Relaxed structures: GeSi4C

In GeSi4C, every Si atom was replaced by Sn or Pb. Each began in the structure of GeSi4C, and the atoms and the lattice relaxed within its symmetry.

GeSi4C (Cm), relaxed in mBEEF (VASP):
{"group": "Cm", "cell": {"a": 12.012, "b": 3.56, "c": 5.132, "beta": 115.13}, "sites": [["C", "2a", 0.3373, 0.5, 0.5895], ["Ge", "2a", 0.1853, 0.5, 0.2151], ["Si", "2a", 0.17, 0, 0.9084], ["Si", "2a", 0.3352, 0, 0.7813], ["Si", "2a", 0.4784, 0.5, 0.5101], ["Si", "2a", 0.4938, 0, 0.2456]]}

GeSi4C (Cm), relaxed in r2SCAN+SOC (our DFT code):
{"group": "Cm", "cell": {"a": 12.058, "b": 3.581, "c": 5.143, "beta": 114.99}, "sites": [["C", "2a", 0.1627, 0, 0.409], ["Ge", "2a", 0.3136, 0, 0.7851], ["Si", "2a", 0.0061, 0.5, 0.7546], ["Si", "2a", 0.0222, 0, 0.4896], ["Si", "2a", 0.165, 0.5, 0.2187], ["Si", "2a", 0.3304, 0.5, 0.093]]}

GeSi4C (Cm), relaxed in HSE06 (our DFT code):
{"group": "Cm", "cell": {"a": 12.042, "b": 3.574, "c": 5.138, "beta": 114.99}, "sites": [["C", "2a", 0.3373, 0.5, 0.5912], ["Ge", "2a", 0.187, 0.5, 0.2157], ["Si", "2a", 0.1694, 0, 0.9068], ["Si", "2a", 0.335, 0, 0.7807], ["Si", "2a", 0.4775, 0.5, 0.5101], ["Si", "2a", 0.4938, 0, 0.2455]]}

GeSn4C (Cm), relaxed in r2SCAN (our DFT code):
{"group": "Cm", "cell": {"a": 13.774, "b": 4.132, "c": 5.988, "beta": 115.03}, "sites": [["C", "2a", 0.3251, 0.5, 0.0873], ["Ge", "2a", 0.196, 0.5, 0.155], ["Sn", "2a", 0.0047, 0.5, 0.7723], ["Sn", "2a", 0.1722, 0, 0.4015], ["Sn", "2a", 0.3287, 0, 0.901], ["Sn", "2a", 0.4732, 0.5, 0.433]]}

GeSn4C (Cm), relaxed in r2SCAN+SOC (our DFT code):
{"group": "Cm", "cell": {"a": 13.77, "b": 4.13, "c": 5.988, "beta": 115.03}, "sites": [["C", "2a", 0.3251, 0.5, 0.0873], ["Ge", "2a", 0.1959, 0.5, 0.155], ["Sn", "2a", 0.0047, 0.5, 0.7721], ["Sn", "2a", 0.1723, 0, 0.4016], ["Sn", "2a", 0.3287, 0, 0.9008], ["Sn", "2a", 0.4733, 0.5, 0.4331]]}

GeSn4C (Cm), relaxed in HSE06 (our DFT code):
{"group": "Cm", "cell": {"a": 13.734, "b": 4.115, "c": 5.974, "beta": 115.02}, "sites": [["C", "2a", 0.3255, 0.5, 0.0868], ["Ge", "2a", 0.1961, 0.5, 0.1546], ["Sn", "2a", 0.0046, 0.5, 0.7725], ["Sn", "2a", 0.1723, 0, 0.4023], ["Sn", "2a", 0.3286, 0, 0.9018], ["Sn", "2a", 0.473, 0.5, 0.4319]]}

GePb4C (Cm), unstable to distortion according to a learned potential, relaxed in r2SCAN (our DFT code):
{"group": "Cm", "cell": {"a": 14.268, "b": 3.588, "c": 8.581, "beta": 124.83}, "sites": [["C", "2a", 0.3208, 0.5, 0.5067], ["Ge", "2a", 0.1875, 0.5, 0.2523], ["Pb", "2a", 0.003, 0, 0.5817], ["Pb", "2a", 0.2165, 0, 0.0152], ["Pb", "2a", 0.2879, 0, 0.6458], ["Pb", "2a", 0.4842, 0, 0.2482]]}

GePb4C (Cm), unstable to distortion according to a learned potential, relaxed in mBEEF (VASP):
{"group": "Cm", "cell": {"a": 14.247, "b": 3.582, "c": 8.37, "beta": 123.62}, "sites": [["C", "2a", 0.1804, 0, 0.4877], ["Ge", "2a", 0.3063, 0, 0.748], ["Pb", "2a", 0.0102, 0.5, 0.7467], ["Pb", "2a", 0.2287, 0.5, 0.3668], ["Pb", "2a", 0.2754, 0.5, 0.9894], ["Pb", "2a", 0.499, 0.5, 0.4115]]}

GePb4C (Cm), unstable to distortion according to a learned potential, relaxed in HSE06 (our DFT code):
{"group": "Cm", "cell": {"a": 14.344, "b": 3.538, "c": 8.629, "beta": 124.86}, "sites": [["C", "2a", 0.1799, 0, 0.4934], ["Ge", "2a", 0.3114, 0, 0.7473], ["Pb", "2a", 0.0129, 0.5, 0.7438], ["Pb", "2a", 0.217, 0.5, 0.3604], ["Pb", "2a", 0.2799, 0.5, 0.9888], ["Pb", "2a", 0.4988, 0.5, 0.4163]]}

GePb4C (Cm), unstable to distortion according to a learned potential, relaxed in LDA (CP2K):
{"group": "Cm", "cell": {"a": 13.955, "b": 3.479, "c": 8.035, "beta": 123.95}, "sites": [["C", "2a", 0.1778, 0, 0.8756], ["Ge", "2a", 0.3119, 0, 0.8704], ["Pb", "2a", 0.0034, 0, 0.5901], ["Pb", "2a", 0.0113, 0.5, 0.2661], ["Pb", "2a", 0.2199, 0.5, 0.0896], ["Pb", "2a", 0.2757, 0.5, 0.5582]]}
